Relaxed structures: Ga8TeSe3S4

One point defect at a time was put into Ga8TeSe3S4: Se vacancy (site 1 of 3); Ga-on-Se antisite (site 2 of 3); Te-on-Se antisite (site 2 of 3). The perfect cell has 32 atoms. Its lattice was held, and the atoms relaxed.

Ga8TeSe3S4 (Pm), relaxed in r2SCAN+D3(BJ):
{"group": "Pm", "cell": {"a": 6.412, "b": 3.713, "c": 15.953, "beta": 90.6}, "sites": [["Ga", "1a", 0.0059, 0, 0.9161], ["Ga", "1a", 0.013, 0, 0.0689], ["Ga", "1a", 0.6566, 0, 0.5844], ["Ga", "1a", 0.6598, 0, 0.4323], ["Ga", "1b", 0.1556, 0.5, 0.4332], ["Ga", "1b", 0.1668, 0.5, 0.5852], ["Ga", "1b", 0.5047, 0.5, 0.9172], ["Ga", "1b", 0.5054, 0.5, 0.07], ["S", "1a", 0.3304, 0, 0.649], ["S", "1a", 0.6695, 0, 0.8543], ["S", "1b", 0.1707, 0.5, 0.8531], ["S", "1b", 0.1765, 0.5, 0.1325], ["Se", "1a", 0.6786, 0, 0.1433], ["Se", "1b", 0.8236, 0.5, 0.3604], ["Se", "1b", 0.8295, 0.5, 0.6576], ["Te", "1a", 0.3199, 0, 0.3425]]}

Ga8TeSe3S4 (Pm), relaxed in rVV10:
{"group": "Pm", "cell": {"a": 6.555, "b": 3.797, "c": 15.882, "beta": 90.62}, "sites": [["Ga", "1a", 0.1561, 0, 0.4315], ["Ga", "1a", 0.167, 0, 0.5872], ["Ga", "1a", 0.5043, 0, 0.9156], ["Ga", "1a", 0.5052, 0, 0.072], ["Ga", "1b", 0.0057, 0.5, 0.9141], ["Ga", "1b", 0.0127, 0.5, 0.0704], ["Ga", "1b", 0.6569, 0.5, 0.5861], ["Ga", "1b", 0.6598, 0.5, 0.4304], ["S", "1a", 0.1706, 0, 0.8499], ["S", "1a", 0.1761, 0, 0.1354], ["S", "1b", 0.331, 0.5, 0.6521], ["S", "1b", 0.6689, 0.5, 0.8513], ["Se", "1a", 0.8242, 0, 0.3566], ["Se", "1a", 0.8297, 0, 0.6615], ["Se", "1b", 0.6786, 0.5, 0.1474], ["Te", "1b", 0.3198, 0.5, 0.3386]]}

Ga8TeSe3S4 (Pm), relaxed in r2SCAN+D4:
{"group": "Pm", "cell": {"a": 6.415, "b": 3.715, "c": 16.007, "beta": 90.61}, "sites": [["Ga", "1a", 0.006, 0, 0.9163], ["Ga", "1a", 0.0131, 0, 0.0686], ["Ga", "1a", 0.6566, 0, 0.5843], ["Ga", "1a", 0.6597, 0, 0.4327], ["Ga", "1b", 0.1555, 0.5, 0.4335], ["Ga", "1b", 0.1667, 0.5, 0.5851], ["Ga", "1b", 0.5048, 0.5, 0.9173], ["Ga", "1b", 0.5056, 0.5, 0.0696], ["S", "1a", 0.3304, 0, 0.6486], ["S", "1a", 0.6695, 0, 0.8546], ["S", "1b", 0.1707, 0.5, 0.8535], ["S", "1b", 0.1767, 0.5, 0.1319], ["Se", "1a", 0.6787, 0, 0.1427], ["Se", "1b", 0.8234, 0.5, 0.361], ["Se", "1b", 0.8296, 0.5, 0.6573], ["Te", "1a", 0.3198, 0, 0.3431]]}

A neutral Se vacancy (site 1 of 3) in Ga8TeSe3S4 (Pm), 32-atom cell, relaxed in r2SCAN+D3(BJ):
31
Lattice="-6.4115 3.7133 -0.0339 6.4115 3.7133 0.0339 -0.0837 3.7133 -15.9528" pbc="T T T"
Ga -3.302 5.544 -14.735
Ga 3.109 5.595 -14.701
Ga -0.1 7.427 -14.658
Ga -0.087 3.713 -14.526
S -2.267 7.427 -13.729
S 0.981 5.595 -13.615
S 4.191 7.427 -13.599
S 0.981 9.258 -13.615
Se -1.121 5.571 -10.473
Se 5.29 5.569 -10.439
S 2.09 3.713 -10.318
S 2.091 7.427 -10.3
Ga -2.218 3.713 -9.303
Ga -5.367 5.575 -9.332
Ga 1.044 5.564 -9.298
Ga -2.224 7.427 -9.309
Ga -2.18 3.713 -6.875
Ga -5.422 5.576 -6.905
Ga 0.989 5.563 -6.871
Ga -2.182 7.427 -6.883
Se -1.131 5.573 -5.716
Se 5.28 5.567 -5.683
Te 2.066 3.713 -5.413
Te 2.053 7.427 -5.435
S 1.051 1.878 -2.16
Se -2.211 3.713 -2.239
S 1.051 5.549 -2.16
Ga 3.234 2.231 -1.209
Ga 3.234 5.196 -1.209
Ga -0.062 3.713 -1.14
Ga -5.988 3.713 -1.021

A neutral Se vacancy (site 1 of 3) in Ga8TeSe3S4 (Pm), 32-atom cell, relaxed in rVV10:
31
Lattice="-6.5546 3.7972 -0.0345 6.5546 3.7972 0.0345 -0.0874 3.7972 -15.8819" pbc="T T T"
Ga -3.36 5.68 -14.643
Ga 3.194 5.712 -14.608
Ga -0.099 7.594 -14.569
Ga -0.097 3.797 -14.411
S -2.299 7.594 -13.604
S 1.008 5.718 -13.513
S 4.284 7.594 -13.479
S 1.008 9.47 -13.513
Se -1.16 5.697 -10.493
Se 5.395 5.694 -10.458
S 2.124 3.797 -10.325
S 2.126 7.594 -10.305
Ga -2.279 3.797 -9.293
Ga -5.501 5.701 -9.323
Ga 1.053 5.69 -9.289
Ga -2.287 7.594 -9.301
Ga -2.244 3.797 -6.816
Ga -5.556 5.702 -6.848
Ga 0.998 5.69 -6.814
Ga -2.246 7.594 -6.828
Se -1.17 5.7 -5.632
Se 5.385 5.691 -5.598
Te 2.083 7.594 -5.352
Te 2.097 3.797 -5.33
Se -2.225 3.797 -2.321
S 1.091 1.912 -2.187
S 1.091 5.683 -2.187
Ga 3.349 2.254 -1.25
Ga 3.349 5.34 -1.25
Ga -0.041 3.797 -1.17
Ga 0.389 7.594 -1.005

A neutral Se vacancy (site 1 of 3) in Ga8TeSe3S4 (Pm), 32-atom cell, relaxed in r2SCAN+D4:
31
Lattice="-6.4149 3.7153 -0.0346 6.4149 3.7153 0.0346 -0.0853 3.7153 -16.0071" pbc="T T T"
Ga -3.306 5.548 -14.786
Ga 3.109 5.598 -14.752
Ga -0.102 7.431 -14.71
Ga -0.088 3.715 -14.577
S -2.27 7.431 -13.781
S 0.979 5.598 -13.667
S 4.192 7.431 -13.651
S 0.979 9.263 -13.667
Se -1.122 5.574 -10.503
Se 5.293 5.572 -10.468
S 2.091 3.715 -10.346
S 2.091 7.431 -10.329
Ga -5.371 5.578 -9.362
Ga -2.22 3.715 -9.333
Ga 1.044 5.568 -9.327
Ga -2.225 7.431 -9.34
Ga -2.183 3.715 -6.904
Ga -5.426 5.579 -6.933
Ga 0.989 5.567 -6.899
Ga -2.184 7.431 -6.912
Se -1.133 5.576 -5.747
Se 5.282 5.57 -5.712
Te 2.054 7.431 -5.461
Te 2.065 3.715 -5.441
S 1.052 1.879 -2.158
Se -2.213 3.715 -2.237
S 1.052 5.552 -2.158
Ga 3.235 2.231 -1.206
Ga 3.235 5.199 -1.206
Ga -0.063 3.715 -1.139
Ga -5.987 3.715 -1.019

A neutral Ga-on-Se antisite (site 2 of 3) in Ga8TeSe3S4 (Pm), 32-atom cell, relaxed in r2SCAN+D3(BJ):
32
Lattice="-6.4115 3.7133 -0.0339 6.4115 3.7133 0.0339 -0.0837 3.7133 -15.9528" pbc="T T T"
Ga -0.031 3.713 -14.585
Ga -3.243 5.57 -14.576
Ga 3.168 5.57 -14.588
Ga -0.031 7.427 -14.585
S 1.032 5.57 -13.579
S -2.173 7.445 -13.585
S 4.238 7.408 -13.551
S 1.013 9.283 -13.551
Se -1.152 5.57 -10.575
S 2.046 3.725 -10.455
S 2.046 7.415 -10.455
Ga 5.262 5.57 -10.103
Ga -5.294 5.57 -9.464
Ga -2.348 3.8 -9.398
Ga 1.018 5.57 -9.386
Ga -2.348 7.339 -9.398
Ga -2.252 3.751 -6.959
Ga -5.392 5.57 -7.014
Ga -2.252 7.389 -6.959
Ga 0.971 5.57 -6.946
Se 5.257 5.57 -5.862
Se -1.149 5.57 -5.786
Te 2.01 3.717 -5.463
Te 2.01 7.423 -5.463
Se -2.067 3.706 -2.262
Se 4.345 3.721 -2.228
S 1.131 1.857 -2.073
S 1.139 5.57 -2.066
Ga 0.086 3.714 -1.068
Ga -3.164 5.57 -1.105
Ga 0.086 7.426 -1.068
Ga 3.247 5.57 -1.042

A neutral Ga-on-Se antisite (site 2 of 3) in Ga8TeSe3S4 (Pm), 32-atom cell, relaxed in rVV10:
32
Lattice="-6.5546 3.7972 -0.0345 6.5546 3.7972 0.0345 -0.0874 3.7972 -15.8819" pbc="T T T"
Ga -0.033 3.797 -14.486
Ga -3.318 5.696 -14.465
Ga 3.236 5.696 -14.493
Ga -0.033 7.595 -14.486
S 1.054 5.696 -13.465
S -2.219 7.624 -13.464
S 4.335 7.565 -13.429
S 1.024 9.493 -13.427
Se -1.182 5.696 -10.56
S 2.101 3.812 -10.431
Ga 5.385 5.696 -10.377
S 2.101 7.579 -10.431
Ga -5.462 5.696 -9.474
Ga -2.366 3.828 -9.387
Ga 1.038 5.696 -9.357
Ga -2.366 7.563 -9.387
Ga -5.548 5.696 -6.96
Ga -2.293 3.811 -6.888
Ga 0.989 5.696 -6.873
Ga -2.293 7.581 -6.888
Se -1.182 5.696 -5.7
Se 5.372 5.696 -5.719
Te 2.05 3.794 -5.38
Te 2.05 7.598 -5.38
Se -2.113 3.79 -2.312
Se 4.442 3.804 -2.278
S 1.154 1.899 -2.105
S 1.163 5.696 -2.1
Ga 0.086 3.799 -1.087
Ga -3.236 5.696 -1.129
Ga 3.319 5.696 -1.06
Ga 0.086 7.592 -1.087

A neutral Ga-on-Se antisite (site 2 of 3) in Ga8TeSe3S4 (Pm), 32-atom cell, relaxed in r2SCAN+D4:
32
Lattice="-6.4149 3.7153 -0.0346 6.4149 3.7153 0.0346 -0.0853 3.7153 -16.0071" pbc="T T T"
Ga -0.033 3.715 -14.636
Ga -3.247 5.573 -14.628
Ga 3.168 5.573 -14.638
Ga -0.033 7.431 -14.636
S 1.03 5.573 -13.63
S -2.177 7.448 -13.637
S 4.238 7.413 -13.602
S 1.011 9.288 -13.603
Se -1.153 5.573 -10.607
S 2.046 3.727 -10.486
S 2.046 7.419 -10.486
Ga 5.265 5.573 -10.129
Ga -5.296 5.573 -9.495
Ga -2.35 3.803 -9.43
Ga 1.018 5.573 -9.417
Ga -2.35 7.342 -9.43
Ga -2.254 3.753 -6.99
Ga -5.394 5.573 -7.044
Ga 0.971 5.573 -6.976
Ga -2.254 7.393 -6.99
Se 5.259 5.573 -5.894
Se -1.15 5.573 -5.817
Te 2.011 3.72 -5.492
Te 2.011 7.426 -5.492
Se -2.068 3.708 -2.258
Se 4.347 3.722 -2.223
S 1.132 1.858 -2.069
S 1.139 5.573 -2.062
Ga 0.086 3.716 -1.065
Ga -3.166 5.573 -1.102
Ga 0.086 7.43 -1.065
Ga 3.248 5.573 -1.039

A neutral Te-on-Se antisite (site 2 of 3) in Ga8TeSe3S4 (Pm), 32-atom cell, relaxed in r2SCAN+D3(BJ):
32
Lattice="-6.4115 3.7133 -0.0339 6.4115 3.7133 0.0339 -0.0837 3.7133 -15.9528" pbc="T T T"
Ga -3.25 5.57 -14.706
Ga 3.156 5.57 -14.651
Ga -0.034 3.718 -14.65
Ga -0.034 7.422 -14.65
S -2.193 7.419 -13.687
S 4.218 7.435 -13.653
S 1.034 9.283 -13.651
S 1.025 5.57 -13.626
Te 5.261 5.57 -10.63
Se -1.155 5.57 -10.445
S 2.064 3.711 -10.289
S 2.064 7.429 -10.289
Ga -2.272 3.744 -9.273
Ga -5.358 5.57 -9.308
Ga 1.016 5.57 -9.282
Ga -2.272 7.395 -9.273
Ga -2.22 3.722 -6.855
Ga -5.443 5.57 -6.892
Ga 0.959 5.57 -6.86
Ga -2.22 7.418 -6.855
Se -1.157 5.57 -5.696
Se 5.252 5.57 -5.686
Te 2.02 3.716 -5.404
Te 2.02 7.424 -5.404
Se -2.069 3.716 -2.331
Se 4.343 3.71 -2.297
S 1.121 1.857 -2.141
S 1.116 5.57 -2.139
Ga -3.177 5.57 -1.167
Ga 0.08 3.711 -1.131
Ga 3.236 5.57 -1.147
Ga 0.08 7.429 -1.131

A neutral Te-on-Se antisite (site 2 of 3) in Ga8TeSe3S4 (Pm), 32-atom cell, relaxed in rVV10:
32
Lattice="-6.5546 3.7972 -0.0345 6.5546 3.7972 0.0345 -0.0874 3.7972 -15.8819" pbc="T T T"
Ga -3.328 5.696 -14.615
Ga 3.22 5.696 -14.557
Ga -0.039 3.803 -14.549
Ga -0.039 7.589 -14.549
S -2.249 7.585 -13.579
S 1.045 5.696 -13.509
S 4.305 7.604 -13.544
S 1.056 9.493 -13.539
Te -1.176 9.493 -10.67
Se -1.181 5.696 -10.466
S 2.114 3.793 -10.296
S 2.114 7.598 -10.296
Ga -2.321 3.831 -9.261
Ga -5.475 5.696 -9.301
Ga 1.04 5.696 -9.277
Ga -2.321 7.561 -9.261
Ga -2.269 3.808 -6.797
Ga -5.558 5.696 -6.838
Ga 0.985 5.696 -6.806
Ga -2.269 7.584 -6.797
Se -1.176 5.696 -5.613
Se 5.373 5.696 -5.606
Te 2.064 3.8 -5.322
Te 2.064 7.591 -5.322
Se -2.116 3.801 -2.381
Se 4.439 3.793 -2.347
S 1.141 1.899 -2.174
S 1.135 5.696 -2.172
Ga -3.252 5.696 -1.191
Ga 3.304 5.696 -1.172
Ga 0.077 3.795 -1.146
Ga 0.078 7.597 -1.146

A neutral Te-on-Se antisite (site 2 of 3) in Ga8TeSe3S4 (Pm), 32-atom cell, relaxed in r2SCAN+D4:
32
Lattice="-6.4149 3.7153 -0.0346 6.4149 3.7153 0.0346 -0.0853 3.7153 -16.0071" pbc="T T T"
Ga -3.253 5.573 -14.758
Ga -0.036 3.72 -14.703
Ga 3.157 5.573 -14.704
Ga -0.036 7.426 -14.703
S 1.024 5.573 -13.681
S -2.195 7.423 -13.74
S 4.219 7.438 -13.706
S 1.032 9.288 -13.705
Te 5.263 5.573 -10.661
Se -1.156 5.573 -10.473
S 2.064 3.713 -10.315
S 2.064 7.433 -10.315
Ga -2.273 3.746 -9.302
Ga -5.363 5.573 -9.337
Ga 1.016 5.573 -9.309
Ga -2.273 7.4 -9.302
Ga -2.222 3.723 -6.883
Ga -5.448 5.573 -6.919
Ga 0.959 5.573 -6.885
Ga -2.222 7.423 -6.883
Se -1.159 5.573 -5.725
Se 5.253 5.573 -5.712
Te 2.02 3.717 -5.43
Te 2.02 7.428 -5.43
Se -2.07 3.718 -2.331
Se 4.345 3.712 -2.297
S 1.122 1.858 -2.141
S 1.118 5.573 -2.139
Ga -3.179 5.573 -1.167
Ga 0.08 3.713 -1.131
Ga 3.238 5.573 -1.146
Ga 0.08 7.433 -1.131
